Relaxed structures: ScGe2SbTe5

In ScGe2SbTe5, one Te atom in 20 (next to 3 Ge and 3 Sc) was replaced by S, As or Bi. All runs used one cell of 36 atoms, in which the atoms and the lattice relaxed.

S substituting for Te (next to 3 Ge and 3 Sc) in ScGe2SbTe5 (P3m1), 1 in 20, relaxed in rev-vdW-DF2 (VASP):
{"group": "P3m1", "cell": {"a": 8.384, "c": 17.036}, "sites": [["Ge", "1a", 0, 0, 0.1044], ["Ge", "1b", "1/3", "2/3", 0.8996], ["Ge", "3d", 0.0051, 0.5025, 0.1041], ["Ge", "3d", 0.338, 0.169, 0.8959], ["S", "1a", 0, 0, 0.7646], ["Sb", "1c", "2/3", "1/3", 0.3282], ["Sb", "3d", 0.166, 0.3321, 0.3264], ["Sc", "1c", "2/3", "1/3", 0.6823], ["Sc", "3d", 0.1548, 0.3096, 0.6855], ["Te", "1a", 0, 0, 0.4271], ["Te", "1b", "1/3", "2/3", 0.1974], ["Te", "1b", "1/3", "2/3", 0.6004], ["Te", "1c", "2/3", "1/3", 0.9874], ["Te", "3d", 0.0007, 0.5003, 0.7858], ["Te", "3d", 0.0042, 0.5021, 0.4277], ["Te", "3d", 0.1662, 0.3324, 0.9923], ["Te", "3d", 0.3349, 0.1674, 0.197], ["Te", "3d", 0.337, 0.1685, 0.5882]]}

As substituting for Te (next to 3 Ge and 3 Sc) in ScGe2SbTe5 (P3m1), 1 in 20, relaxed in rev-vdW-DF2 (VASP):
{"group": "P3m1", "cell": {"a": 8.376, "c": 17.013}, "sites": [["As", "1a", 0, 0, 0.7888], ["Ge", "1a", 0, 0, 0.1103], ["Ge", "1b", "1/3", "2/3", 0.9042], ["Ge", "3d", 0.3009, 0.1505, 0.8858], ["Ge", "3d", 0.5065, 0.0129, 0.096], ["Sb", "1c", "2/3", "1/3", 0.3304], ["Sb", "3d", 0.1691, 0.3382, 0.3216], ["Sc", "1c", "2/3", "1/3", 0.6836], ["Sc", "3d", 0.1624, 0.3248, 0.6876], ["Te", "1a", 0, 0, 0.4229], ["Te", "1b", "1/3", "2/3", 0.1967], ["Te", "1b", "1/3", "2/3", 0.5981], ["Te", "1c", "2/3", "1/3", 0.9922], ["Te", "3d", 0.0049, 0.5024, 0.4274], ["Te", "3d", 0.1651, 0.3303, 0.9932], ["Te", "3d", 0.3312, 0.1656, 0.5935], ["Te", "3d", 0.3367, 0.1683, 0.1978], ["Te", "3d", 0.5006, 0.0012, 0.7879]]}

Bi substituting for Te (next to 3 Ge and 3 Sc) in ScGe2SbTe5 (P3m1), 1 in 20, relaxed in rev-vdW-DF2 (VASP):
{"group": "P3m1", "cell": {"a": 8.408, "c": 17.14}, "sites": [["Bi", "1a", 0, 0, 0.7888], ["Ge", "1a", 0, 0, 0.1086], ["Ge", "1b", "1/3", "2/3", 0.9024], ["Ge", "3d", 0.3195, 0.1597, 0.8963], ["Ge", "3d", 0.5039, 0.0078, 0.1011], ["Sb", "1c", "2/3", "1/3", 0.3266], ["Sb", "3d", 0.1684, 0.3369, 0.3223], ["Sc", "1c", "2/3", "1/3", 0.6824], ["Sc", "3d", 0.1699, 0.3398, 0.6819], ["Te", "1a", 0, 0, 0.4212], ["Te", "1b", "1/3", "2/3", 0.196], ["Te", "1b", "1/3", "2/3", 0.588], ["Te", "1c", "2/3", "1/3", 0.996], ["Te", "3d", 0.0007, 0.5003, 0.7859], ["Te", "3d", 0.0007, 0.5004, 0.4248], ["Te", "3d", 0.1666, 0.3333, 0.9944], ["Te", "3d", 0.332, 0.166, 0.592], ["Te", "3d", 0.3343, 0.1671, 0.1979]]}
